Relaxed structures: Y2CoMnCSi2

In Y2CoMnCSi2, every Mn atom was replaced by Ti, Fe or Re. Each began in the structure of Y2CoMnCSi2, and the atoms and the lattice relaxed within its symmetry.

Y2CoFeCSi2 (Cm), relaxed in PBEsol (VASP):
{"group": "Cm", "cell": {"a": 10.422, "b": 3.852, "c": 6.711, "beta": 129.38}, "sites": [["C", "2a", 0.0571, 0.5, 0.2909], ["Co", "2a", 0.261, 0.5, 0.3855], ["Fe", "2a", 0.3596, 0, 0.2052], ["Si", "2a", 0.2188, 0.5, 0.0038], ["Si", "2a", 0.4016, 0, 0.5854], ["Y", "2a", 0.1218, 0, 0.5886], ["Y", "2a", 0.4981, 0.5, 0.9999]]}

Y2CoReCSi2 (Cm), relaxed in PBEsol (VASP):
{"group": "Cm", "cell": {"a": 10.713, "b": 3.968, "c": 6.757, "beta": 129.0}, "sites": [["C", "2a", 0.0676, 0.5, 0.2968], ["Co", "2a", 0.2672, 0.5, 0.3921], ["Re", "2a", 0.3582, 0, 0.1966], ["Si", "2a", 0.2053, 0.5, 0.9939], ["Si", "2a", 0.3987, 0, 0.5916], ["Y", "2a", 0.1229, 0, 0.5893], ["Y", "2a", 0.4979, 0.5, 0.9989]]}

Y2CoReCSi2 (Cm), held on the lattice of Y2CoMnCSi2, relaxed in r2SCAN (VASP):
{"group": "Cm", "cell": {"a": 10.582, "b": 3.928, "c": 6.751, "beta": 129.63}, "sites": [["C", "2a", 0.0681, 0.5, 0.8381], ["Co", "2a", 0.2692, 0.5, 0.146], ["Re", "2a", 0.3567, 0, 0.5173], ["Si", "2a", 0.2026, 0.5, 0.4139], ["Si", "2a", 0.4007, 0, 0.2084], ["Y", "2a", 0.1246, 0, 0.6583], ["Y", "2a", 0.496, 0.5, 0.9946]]}

Y2CoReCSi2 (Cm), held on the lattice of Y2CoMnCSi2, relaxed in PBEsol (VASP):
{"group": "Cm", "cell": {"a": 10.487, "b": 3.9, "c": 6.69, "beta": 129.59}, "sites": [["C", "2a", 0.0696, 0.5, 0.2987], ["Co", "2a", 0.2708, 0.5, 0.3929], ["Re", "2a", 0.3563, 0, 0.1966], ["Si", "2a", 0.2002, 0.5, 0.9865], ["Si", "2a", 0.4013, 0, 0.5965], ["Y", "2a", 0.1247, 0, 0.5902], ["Y", "2a", 0.4951, 0.5, 0.9977]]}
